Relaxed structures: GdRu2Si2

In GdRu2Si2, every Ru atom was replaced by Fe, Ni or Os. Each began in the structure of GdRu2Si2, and the atoms and the lattice relaxed within its symmetry.

GdFe2Si2 (I4/mmm), spin-polarized, relaxed in PBEsol (VASP):
{"group": "I4/mmm", "cell": {"a": 3.933, "c": 9.473}, "sites": [["Fe", "4d", 0, 0.5, 0.25], ["Gd", "2a", 0, 0, 0], ["Si", "4e", 0, 0, 0.3649]]}

GdNi2Si2 (I4/mmm), spin-polarized, relaxed in PBEsol (VASP):
{"group": "I4/mmm", "cell": {"a": 3.944, "c": 9.474}, "sites": [["Gd", "2a", 0, 0, 0], ["Ni", "4d", 0, 0.5, 0.25], ["Si", "4e", 0, 0, 0.3721]]}

GdFe2Si2 (I4/mmm), held on the lattice of GdRu2Si2, spin-polarized, relaxed in PBEsol (VASP):
{"group": "I4/mmm", "cell": {"a": 4.145, "c": 9.559}, "sites": [["Fe", "4d", 0, 0.5, 0.25], ["Gd", "2a", 0, 0, 0], ["Si", "4e", 0, 0, 0.3574]]}
